Trigonal TiAl2NbCo8 from first principles

TiAl2NbCo8 was built from TiTa2NbCo8 (R3m; itself made from TaCo2 by substitution) by replacing Ta by Al.

We optimised the atoms and lattice with plane-wave PBEsol, keeping the symmetry. For comparison we relaxed it with the machine-learned potential MACE-MPA-0.

Computing times, on virtual CPUs of a shared Intel Xeon (Granite Rapids) server
Method | k-points | One run
PBEsol | 8×8×8 | 78 s on 16 CPUs
r2SCAN | 8×8×8 | 90 s on 16 CPUs
MACE-MPA-0 | n/a | under 1 s on 1 CPU
One run is the wall time to compute the 12-atom cell from scratch, at fixed geometry with those k-points, plus any analysis of its bands, orbitals and charges, which differs between methods.

The density of states is a broadened average over interpolated bands, and can be 20% or more from the value at the Fermi level itself. The spins were started parallel, and another order may lie lower.

The crystal is trigonal (R3m). Its primitive cell in POSCAR format:
TiAl2NbCo8
1.0
0 -4.0376 -2.3311
0 4.0376 -2.3311
7.5343 1.3459 2.3311
Ti Co Nb Al
1 8 1 2
Direct
0.2421 0.121 0.3631
0.1262 0.0631 0.6885
0.6254 0.5623 0.6885
0.6251 0.3125 0.9376
0.6254 0.0631 0.6885
0.1252 0.5626 0.1865
0.6239 0.0613 0.1865
0.6247 0.8123 0.437
0.6239 0.5626 0.1865
0.0069 0.5034 0.5103
0.2558 0.6279 0.8837
0.9957 0.9978 0.9935

Property | PBEsol | MACE-MPA-0
Formation energy (eV/atom) | −0.250 | −0.222
Spin moment per atom (μB) | 0.47 | n/a
Volume per atom (Å³) | 11.82 | 12.32
Bulk modulus (GPa) | n/a | 186
Density of states within 0.4 eV of E_F (states/eV per atom) | 1.27 | n/a

It has no band gap in PBEsol, and the states at the Fermi level are mainly Co d.

At 0 K, MACE-MPA-0 finds it unstable, with imaginary vibration in a supercell of 48 atoms (down to 30i cm⁻¹).